Relaxed structures: InAl3N2P2

In InAl3N2P2, every N atom was replaced by As or Sb. Each began in the structure of InAl3N2P2, and the atoms and the lattice relaxed within its symmetry.

InAl3N2P2 (P3m1), relaxed in AM05 (Quantum ESPRESSO):
{"group": "P3m1", "cell": {"a": 3.507, "c": 12.055}, "sites": [["Al", "1a", 0, 0, 0.4754], ["Al", "1c", "2/3", "1/3", 0.2817], ["Al", "1c", "2/3", "1/3", 0.7556], ["In", "1a", 0, 0, 0.9744], ["N", "1a", 0, 0, 0.3175], ["N", "1a", 0, 0, 0.794], ["P", "1c", "2/3", "1/3", 0.0845], ["P", "1c", "2/3", "1/3", 0.5587]]}

InAl3N2P2 (P3m1), relaxed in rMS-RPBEl (VASP):
{"group": "P3m1", "cell": {"a": 3.541, "c": 12.099}, "sites": [["Al", "1a", 0, 0, 0.4758], ["Al", "1c", "2/3", "1/3", 0.2811], ["Al", "1c", "2/3", "1/3", 0.7552], ["In", "1a", 0, 0, 0.9757], ["N", "1a", 0, 0, 0.3182], ["N", "1a", 0, 0, 0.7934], ["P", "1c", "2/3", "1/3", 0.0844], ["P", "1c", "2/3", "1/3", 0.558]]}

InAl3N2P2 (P3m1), relaxed in MS2 (VASP):
{"group": "P3m1", "cell": {"a": 3.507, "c": 12.035}, "sites": [["Al", "1a", 0, 0, 0.476], ["Al", "1c", "2/3", "1/3", 0.2809], ["Al", "1c", "2/3", "1/3", 0.7547], ["In", "1a", 0, 0, 0.975], ["N", "1a", 0, 0, 0.3188], ["N", "1a", 0, 0, 0.7929], ["P", "1c", "2/3", "1/3", 0.0853], ["P", "1c", "2/3", "1/3", 0.5582]]}

InAl3N2P2 (P3m1), relaxed in HSE06 (our DFT code):
{"group": "P3m1", "cell": {"a": 3.516, "c": 12.006}, "sites": [["Al", "1a", 0, 0, 0.4756], ["Al", "1c", "2/3", "1/3", 0.2797], ["Al", "1c", "2/3", "1/3", 0.7552], ["In", "1a", 0, 0, 0.9762], ["N", "1a", 0, 0, 0.3183], ["N", "1a", 0, 0, 0.7947], ["P", "1c", "2/3", "1/3", 0.0837], ["P", "1c", "2/3", "1/3", 0.5583]]}

InAl3N2P2 (P3m1), relaxed in LDA (CP2K):
{"group": "P3m1", "cell": {"a": 3.48, "c": 11.969}, "sites": [["Al", "1a", 0, 0, 0.4757], ["Al", "1c", "2/3", "1/3", 0.2818], ["Al", "1c", "2/3", "1/3", 0.7548], ["In", "1a", 0, 0, 0.9746], ["N", "1a", 0, 0, 0.3184], ["N", "1a", 0, 0, 0.7933], ["P", "1c", "2/3", "1/3", 0.0851], ["P", "1c", "2/3", "1/3", 0.5581]]}

InAl3As2P2 (P3m1), relaxed in r2SCAN (our DFT code):
{"group": "P3m1", "cell": {"a": 4.01, "c": 13.194}, "sites": [["Al", "1a", 0, 0, 0.5022], ["Al", "1c", "2/3", "1/3", 0.2527], ["Al", "1c", "2/3", "1/3", 0.7386], ["As", "1a", 0, 0, 0.3154], ["As", "1a", 0, 0, 0.801], ["In", "1a", 0, 0, 0.0007], ["P", "1c", "2/3", "1/3", 0.0734], ["P", "1c", "2/3", "1/3", 0.5579]]}

InAl3As2P2 (P3m1), relaxed in PBEsol (our DFT code):
{"group": "P3m1", "cell": {"a": 4.004, "c": 13.153}, "sites": [["Al", "1a", 0, 0, 0.5026], ["Al", "1c", "2/3", "1/3", 0.2526], ["Al", "1c", "2/3", "1/3", 0.7387], ["As", "1a", 0, 0, 0.3154], ["As", "1a", 0, 0, 0.8012], ["In", "1a", 0, 0, 0.0008], ["P", "1c", "2/3", "1/3", 0.0729], ["P", "1c", "2/3", "1/3", 0.5577]]}

InAl3As2P2 (P3m1), relaxed in AM05 (Quantum ESPRESSO):
{"group": "P3m1", "cell": {"a": 4.012, "c": 13.171}, "sites": [["Al", "1a", 0, 0, 0.5028], ["Al", "1c", "2/3", "1/3", 0.2524], ["Al", "1c", "2/3", "1/3", 0.7386], ["As", "1a", 0, 0, 0.3153], ["As", "1a", 0, 0, 0.8013], ["In", "1a", 0, 0, 0.0011], ["P", "1c", "2/3", "1/3", 0.0727], ["P", "1c", "2/3", "1/3", 0.5577]]}

InAl3As2P2 (P3m1), relaxed in rMS-RPBEl (VASP):
{"group": "P3m1", "cell": {"a": 4.041, "c": 13.276}, "sites": [["Al", "1a", 0, 0, 0.5026], ["Al", "1c", "2/3", "1/3", 0.2525], ["Al", "1c", "2/3", "1/3", 0.7384], ["As", "1a", 0, 0, 0.3154], ["As", "1a", 0, 0, 0.801], ["In", "1a", 0, 0, 0.0009], ["P", "1c", "2/3", "1/3", 0.0732], ["P", "1c", "2/3", "1/3", 0.5578]]}

InAl3As2P2 (P3m1), relaxed in HSE06 (our DFT code):
{"group": "P3m1", "cell": {"a": 4.012, "c": 13.181}, "sites": [["Al", "1a", 0, 0, 0.5025], ["Al", "1c", "2/3", "1/3", 0.2526], ["Al", "1c", "2/3", "1/3", 0.7385], ["As", "1a", 0, 0, 0.3153], ["As", "1a", 0, 0, 0.8011], ["In", "1a", 0, 0, 0.001], ["P", "1c", "2/3", "1/3", 0.0731], ["P", "1c", "2/3", "1/3", 0.5578]]}

InAl3As2P2 (P3m1), relaxed in LDA (CP2K):
{"group": "P3m1", "cell": {"a": 3.974, "c": 13.072}, "sites": [["Al", "1a", 0, 0, 0.5024], ["Al", "1c", "2/3", "1/3", 0.2526], ["Al", "1c", "2/3", "1/3", 0.7389], ["As", "1a", 0, 0, 0.3153], ["As", "1a", 0, 0, 0.801], ["In", "1a", 0, 0, 0.0005], ["P", "1c", "2/3", "1/3", 0.0732], ["P", "1c", "2/3", "1/3", 0.558]]}

InAl3Sb2P2 (P3m1), relaxed in r2SCAN (our DFT code):
{"group": "P3m1", "cell": {"a": 4.183, "c": 13.785}, "sites": [["Al", "1a", 0, 0, 0.5096], ["Al", "1c", "2/3", "1/3", 0.2433], ["Al", "1c", "2/3", "1/3", 0.7312], ["In", "1a", 0, 0, 0.0085], ["P", "1c", "2/3", "1/3", 0.0712], ["P", "1c", "2/3", "1/3", 0.5581], ["Sb", "1a", 0, 0, 0.316], ["Sb", "1a", 0, 0, 0.8039]]}

InAl3Sb2P2 (P3m1), relaxed in PBEsol (our DFT code):
{"group": "P3m1", "cell": {"a": 4.169, "c": 13.726}, "sites": [["Al", "1a", 0, 0, 0.5103], ["Al", "1c", "2/3", "1/3", 0.2432], ["Al", "1c", "2/3", "1/3", 0.7311], ["In", "1a", 0, 0, 0.0086], ["P", "1c", "2/3", "1/3", 0.0706], ["P", "1c", "2/3", "1/3", 0.5576], ["Sb", "1a", 0, 0, 0.3164], ["Sb", "1a", 0, 0, 0.8041]]}

InAl3Sb2P2 (P3m1), relaxed in AM05 (Quantum ESPRESSO):
{"group": "P3m1", "cell": {"a": 4.176, "c": 13.733}, "sites": [["Al", "1a", 0, 0, 0.5104], ["Al", "1c", "2/3", "1/3", 0.2432], ["Al", "1c", "2/3", "1/3", 0.7311], ["In", "1a", 0, 0, 0.0087], ["P", "1c", "2/3", "1/3", 0.0705], ["P", "1c", "2/3", "1/3", 0.5576], ["Sb", "1a", 0, 0, 0.3163], ["Sb", "1a", 0, 0, 0.8039]]}

InAl3Sb2P2 (P3m1), relaxed in rMS-RPBEl (VASP):
{"group": "P3m1", "cell": {"a": 4.214, "c": 13.862}, "sites": [["Al", "1a", 0, 0, 0.5101], ["Al", "1c", "2/3", "1/3", 0.2431], ["Al", "1c", "2/3", "1/3", 0.7312], ["In", "1a", 0, 0, 0.0082], ["P", "1c", "2/3", "1/3", 0.0709], ["P", "1c", "2/3", "1/3", 0.5583], ["Sb", "1a", 0, 0, 0.316], ["Sb", "1a", 0, 0, 0.804]]}

InAl3Sb2P2 (P3m1), relaxed in MS2 (VASP):
{"group": "P3m1", "cell": {"a": 4.177, "c": 13.759}, "sites": [["Al", "1a", 0, 0, 0.51], ["Al", "1c", "2/3", "1/3", 0.2429], ["Al", "1c", "2/3", "1/3", 0.7312], ["In", "1a", 0, 0, 0.008], ["P", "1c", "2/3", "1/3", 0.0711], ["P", "1c", "2/3", "1/3", 0.5583], ["Sb", "1a", 0, 0, 0.3161], ["Sb", "1a", 0, 0, 0.8042]]}
